Relaxed structures: C3H9ClSi

Hydrostatic pressure was applied to C3H9ClSi. The atoms and the lattice relaxed at each pressure.

C3H9ClSi (P21/m), relaxed in r2SCAN+D3(BJ)-ATM (our DFT code):
{"group": "P2_1/m", "cell": {"a": 6.156, "b": 7.61, "c": 6.562, "beta": 91.42}, "sites": [["C", "2e", 0.2317, 0.75, 0.4092], ["C", "4f", 0.2389, 0.5473, 0.8157], ["Cl", "2e", 0.336, 0.25, 0.3171], ["H", "2e", 0.0545, 0.75, 0.3972], ["H", "4f", 0.0618, 0.5402, 0.8193], ["H", "4f", 0.2904, 0.6333, 0.3313], ["H", "4f", 0.2967, 0.07, 0.7382], ["H", "4f", 0.3012, 0.5449, 0.9726], ["Si", "2e", 0.3212, 0.75, 0.6811]]}

C3H9ClSi (P21/m), at 2 GPa, relaxed in HSE06+D3 (VASP):
{"group": "P2_1/m", "cell": {"a": 5.906, "b": 7.225, "c": 6.244, "beta": 91.52}, "sites": [["C", "2e", 0.2331, 0.75, 0.3962], ["C", "4f", 0.2392, 0.5372, 0.8216], ["Cl", "2e", 0.3211, 0.25, 0.3157], ["H", "2e", 0.0487, 0.75, 0.3826], ["H", "4f", 0.055, 0.5296, 0.8231], ["H", "4f", 0.2949, 0.6271, 0.3157], ["H", "4f", 0.301, 0.0861, 0.7414], ["H", "4f", 0.3023, 0.5359, 0.9868], ["Si", "2e", 0.3239, 0.75, 0.6812]]}

C3H9ClSi (P21/m), at 2 GPa, relaxed in rVV10 (our DFT code):
{"group": "P2_1/m", "cell": {"a": 5.85, "b": 7.173, "c": 6.211, "beta": 91.26}, "sites": [["C", "2e", 0.2364, 0.75, 0.3893], ["C", "4f", 0.241, 0.5332, 0.821], ["Cl", "2e", 0.3088, 0.25, 0.3184], ["H", "2e", 0.0492, 0.75, 0.3749], ["H", "4f", 0.0539, 0.5254, 0.8246], ["H", "4f", 0.2997, 0.6254, 0.3082], ["H", "4f", 0.303, 0.0912, 0.7378], ["H", "4f", 0.3064, 0.5305, 0.9875], ["Si", "2e", 0.326, 0.75, 0.6788]]}

C3H9ClSi (P21/m), at 2 GPa, relaxed in r2SCAN+D3(BJ) (our DFT code):
{"group": "P2_1/m", "cell": {"a": 5.827, "b": 7.178, "c": 6.209, "beta": 91.45}, "sites": [["C", "2e", 0.2359, 0.75, 0.3926], ["C", "4f", 0.2415, 0.5354, 0.8212], ["Cl", "2e", 0.312, 0.25, 0.3175], ["H", "2e", 0.0493, 0.75, 0.3771], ["H", "4f", 0.055, 0.5262, 0.823], ["H", "4f", 0.2992, 0.6264, 0.312], ["H", "4f", 0.3053, 0.0884, 0.7408], ["H", "4f", 0.3054, 0.5343, 0.9873], ["Si", "2e", 0.3264, 0.75, 0.6797]]}

C3H9ClSi (P21/m), at 2 GPa, relaxed in r2SCAN+D3(BJ)-ATM (our DFT code):
{"group": "P2_1/m", "cell": {"a": 5.837, "b": 7.189, "c": 6.225, "beta": 91.5}, "sites": [["C", "2e", 0.2346, 0.75, 0.3942], ["C", "4f", 0.242, 0.5358, 0.8217], ["Cl", "2e", 0.3128, 0.25, 0.3178], ["H", "2e", 0.0482, 0.75, 0.3794], ["H", "4f", 0.0558, 0.5262, 0.8232], ["H", "4f", 0.2974, 0.6266, 0.3136], ["H", "4f", 0.3055, 0.5351, 0.9875], ["H", "4f", 0.3062, 0.0878, 0.742], ["Si", "2e", 0.3263, 0.75, 0.6803]]}

C3H9ClSi (P21/m), at 4 GPa, relaxed in HSE06+D3 (VASP):
{"group": "P2_1/m", "cell": {"a": 5.723, "b": 7.008, "c": 6.097, "beta": 91.39}, "sites": [["C", "2e", 0.2337, 0.75, 0.3902], ["C", "4f", 0.2416, 0.5314, 0.8257], ["Cl", "2e", 0.308, 0.25, 0.3186], ["H", "2e", 0.044, 0.75, 0.3757], ["H", "4f", 0.0521, 0.5216, 0.8265], ["H", "4f", 0.2982, 0.6235, 0.3086], ["H", "4f", 0.3052, 0.5329, 0.9949], ["H", "4f", 0.3082, 0.0956, 0.746], ["Si", "2e", 0.3266, 0.75, 0.681]]}

C3H9ClSi (P21/m), at 4 GPa, relaxed in rVV10 (our DFT code):
{"group": "P2_1/m", "cell": {"a": 5.703, "b": 7.001, "c": 6.072, "beta": 91.17}, "sites": [["C", "2e", 0.2376, 0.75, 0.3832], ["C", "4f", 0.2423, 0.5282, 0.8234], ["Cl", "2e", 0.2984, 0.25, 0.3195], ["H", "2e", 0.046, 0.75, 0.3679], ["H", "4f", 0.0509, 0.519, 0.826], ["H", "4f", 0.3031, 0.6225, 0.3009], ["H", "4f", 0.3077, 0.0986, 0.739], ["H", "4f", 0.3081, 0.5262, 0.9936], ["Si", "2e", 0.328, 0.75, 0.6784]]}

C3H9ClSi (P21/m), at 4 GPa, relaxed in r2SCAN+D3(BJ) (our DFT code):
{"group": "P2_1/m", "cell": {"a": 5.669, "b": 6.989, "c": 6.061, "beta": 91.37}, "sites": [["C", "2e", 0.2366, 0.75, 0.3864], ["C", "4f", 0.243, 0.53, 0.8242], ["Cl", "2e", 0.3009, 0.25, 0.3192], ["H", "2e", 0.0453, 0.75, 0.3697], ["H", "4f", 0.0519, 0.5188, 0.8247], ["H", "4f", 0.3023, 0.6233, 0.3047], ["H", "4f", 0.307, 0.5299, 0.9943], ["H", "4f", 0.311, 0.0965, 0.7429], ["Si", "2e", 0.3284, 0.75, 0.6796]]}

C3H9ClSi (P21/m), at 4 GPa, relaxed in r2SCAN+D3(BJ)-ATM (our DFT code):
{"group": "P2_1/m", "cell": {"a": 5.679, "b": 6.993, "c": 6.078, "beta": 91.43}, "sites": [["C", "2e", 0.2351, 0.75, 0.3883], ["C", "4f", 0.2436, 0.5301, 0.8251], ["Cl", "2e", 0.3017, 0.25, 0.3197], ["H", "2e", 0.044, 0.75, 0.3726], ["H", "4f", 0.0529, 0.5183, 0.8251], ["H", "4f", 0.3002, 0.6233, 0.3066], ["H", "4f", 0.3071, 0.5306, 0.9949], ["H", "4f", 0.3123, 0.0963, 0.7447], ["Si", "2e", 0.3283, 0.75, 0.6805]]}

C3H9ClSi (P21/m), at 8 GPa, relaxed in HSE06+D3 (VASP):
{"group": "P2_1/m", "cell": {"a": 5.498, "b": 6.767, "c": 5.905, "beta": 91.17}, "sites": [["C", "2e", 0.2356, 0.75, 0.3819], ["C", "4f", 0.2433, 0.5238, 0.8282], ["Cl", "2e", 0.2923, 0.25, 0.3204], ["H", "2e", 0.039, 0.75, 0.3657], ["H", "4f", 0.0471, 0.5106, 0.8282], ["H", "4f", 0.3038, 0.6193, 0.299], ["H", "4f", 0.3085, 0.5249, 0.0022], ["H", "4f", 0.3159, 0.1057, 0.745], ["Si", "2e", 0.329, 0.75, 0.6806]]}

C3H9ClSi (P21/m), at 8 GPa, relaxed in rVV10 (our DFT code):
{"group": "P2_1/m", "cell": {"a": 5.52, "b": 6.79, "c": 5.891, "beta": 91.01}, "sites": [["C", "2e", 0.2396, 0.75, 0.3755], ["C", "4f", 0.2436, 0.5218, 0.826], ["Cl", "2e", 0.2859, 0.25, 0.3207], ["H", "2e", 0.0426, 0.75, 0.3584], ["H", "4f", 0.0467, 0.5107, 0.8282], ["H", "4f", 0.3082, 0.619, 0.2918], ["H", "4f", 0.3107, 0.5194, 0.0006], ["H", "4f", 0.313, 0.1075, 0.7385], ["Si", "2e", 0.3301, 0.75, 0.6782]]}

C3H9ClSi (P21/m), at 8 GPa, relaxed in r2SCAN+D3(BJ) (our DFT code):
{"group": "P2_1/m", "cell": {"a": 5.48, "b": 6.762, "c": 5.875, "beta": 91.12}, "sites": [["C", "2e", 0.2386, 0.75, 0.3782], ["C", "4f", 0.2441, 0.523, 0.8267], ["Cl", "2e", 0.2878, 0.25, 0.3213], ["H", "2e", 0.0417, 0.75, 0.3599], ["H", "4f", 0.0474, 0.5102, 0.8276], ["H", "4f", 0.3077, 0.6195, 0.2952], ["H", "4f", 0.31, 0.5223, 0.0012], ["H", "4f", 0.3157, 0.1062, 0.7418], ["Si", "2e", 0.3305, 0.75, 0.6791]]}

C3H9ClSi (P21/m), at 8 GPa, relaxed in r2SCAN+D3(BJ)-ATM (our DFT code):
{"group": "P2_1/m", "cell": {"a": 5.487, "b": 6.765, "c": 5.891, "beta": 91.23}, "sites": [["C", "2e", 0.2369, 0.75, 0.3803], ["C", "4f", 0.2449, 0.5232, 0.8281], ["Cl", "2e", 0.2883, 0.25, 0.3222], ["H", "2e", 0.0401, 0.75, 0.3626], ["H", "4f", 0.0484, 0.5094, 0.8273], ["H", "4f", 0.3055, 0.6195, 0.2974], ["H", "4f", 0.3092, 0.5238, 0.0027], ["H", "4f", 0.3182, 0.1061, 0.7451], ["Si", "2e", 0.3304, 0.75, 0.6802]]}
